Relaxed structures: PdAu

The outermost plane of Pd on both faces of a (001) film of PdAu was replaced by Ni, Ag or Pt. The film has 10 atoms in its cell. They relaxed, at the in-plane lattice that an earlier step gave it.

A (001) film of PdAu, about 12 Å thick ({111} on the underlying cubic axes), relaxed in PBEsol (VASP):
10
Lattice="4.86 0 0 0 2.8175 0 0 0 22.2247" pbc="T T F"
Au 1.607 0 6.495
Pd 4.055 1.409 6.536
Au 3.276 0 8.803
Pd 0.822 1.409 8.831
Pd 0 0 11.112
Au 2.43 1.409 11.112
Au 1.585 0 13.422
Pd 4.039 1.409 13.393
Au 3.254 0 15.73
Pd 0.805 1.409 15.689

A (001) film of PdAu, about 12 Å thick ({111} on the underlying cubic axes), with Ni for the outermost Pd, spin-polarized, relaxed in PBEsol (VASP):
10
Lattice="4.86 0 0 0 2.8175 0 0 0 22.2462" pbc="T T F"
Au 1.618 0 6.536
Ni 4.131 1.409 6.751
Au 3.281 0 8.8
Pd 0.819 1.409 8.838
Pd 0 0 11.123
Au 2.43 1.409 11.123
Au 1.58 0 13.446
Pd 4.042 1.409 13.408
Ni 0.73 1.409 15.495
Au 3.242 0 15.71

A (001) film of PdAu, about 12 Å thick ({111} on the underlying cubic axes), with Ag for the outermost Pd, relaxed in PBEsol (VASP):
10
Lattice="4.86 0 0 0 2.8175 0 0 0 22.2462" pbc="T T F"
Ag 4.051 1.409 6.428
Au 1.607 0 6.518
Au 3.287 0 8.807
Pd 0.826 1.409 8.826
Pd 0 0 11.123
Au 2.43 1.409 11.123
Au 1.574 0 13.439
Pd 4.035 1.409 13.42
Au 3.254 0 15.728
Ag 0.81 1.409 15.818

A (001) film of PdAu, about 12 Å thick ({111} on the underlying cubic axes), with Pt for the outermost Pd, relaxed in PBEsol (VASP):
10
Lattice="4.86 0 0 0 2.8175 0 0 0 22.2462" pbc="T T F"
Au 1.679 0 6.448
Pt 4.125 1.409 6.554
Au 3.274 0 8.826
Pd 0.829 1.409 8.838
Pd 0 0 11.123
Au 2.43 1.409 11.123
Au 1.586 0 13.42
Pd 4.032 1.409 13.409
Pt 0.736 1.409 15.692
Au 3.181 0 15.798
